Crystal record: Eu3Co3Ga (Cmcm)

The starting structure is that of Sm3Co3Ga (Cmcm), with Sm replaced by Eu.

Method
VASP relaxed the atoms and the lattice in PBE+U, with PBE PAW potentials (Co, Ga_d, Eu), a 520 eV cutoff, Gaussian smearing of 0.1 eV, U = 6 eV on Eu f and 7×7×2 k-points along the computed cell's own vectors. The spins are collinear and spin–orbit coupling is left out, so no moment has an orbital part. An atom's moment is the part within a sphere round it, so the atoms' moments needn't add up to the cell's. In a test, such moments on V to Ni lay typically 0.2 to 0.4 μB from measured ordered moments.

Computing times, on virtual CPUs of a shared server
Method | k-points | Work | Runs | Total CPU time
PBE+U (VASP) | 7×7×2 | 1 cell of 14 atoms, relaxed | 4 | 69 h
A total includes any relaxation, mostly from another method's geometry, and further runs for band edges, spin states, other properties or references, whose cells and meshes can differ.

The PBE+U formation energy is against the pure elements, each relaxed by the same method, and has no fitted corrections. In a test on known compounds, such values lay typically 0.05 eV per atom from measured enthalpies, and over 0.18 in one case of ten. It doesn't show whether the crystal is stable against other compounds.

Structure
The crystal is orthorhombic (Cmcm). Its 14-atom cell in fractional coordinates:
a, b, c = 5.888, 5.888, 12.919 Å; α, β, γ = 90°, 90°, 136.85°
Co 0.0564 0.9436 0.9155
Co 0.9436 0.0564 0.0845
Co 0.0564 0.9436 0.5845
Co 0.9436 0.0564 0.4155
Co 0.145 0.855 0.75
Co 0.855 0.145 0.25
Ga 0.5 0.5 0
Ga 0.5 0.5 0.5
Eu 0.767 0.233 0.8922
Eu 0.233 0.767 0.1078
Eu 0.767 0.233 0.6078
Eu 0.233 0.767 0.3922
Eu 0.4738 0.5262 0.75
Eu 0.5262 0.4738 0.25

Spin moments in μB, in the same order of atoms:
PBE+U: −1.02 −1.02 −1.02 −1.02 −1.24 −1.24 0.04 0.04 6.82 6.82 6.82 6.82 6.82 6.82

Results
Net spin moment of the 14-atom cell: PBE+U gives 38.37 μB
Formation energy: PBE+U gives −0.016 eV/atom
Volume: PBE+U gives 21.88 Å³ per atom

In PBE+U the state given has antiparallel spins that don't cancel, and no gap or one of under 0.1 eV. Its spins started with sizes of 2.5 μB on Co and 7 μB on Eu. The crystal was relaxed from a start with the spin of Eu opposed to those of the 3d metals. No other order was tried, so the true one is left open. The relaxation kept the symmetry of the atoms and their starting spins. Any distortions of under 0.02 Å were then averaged out.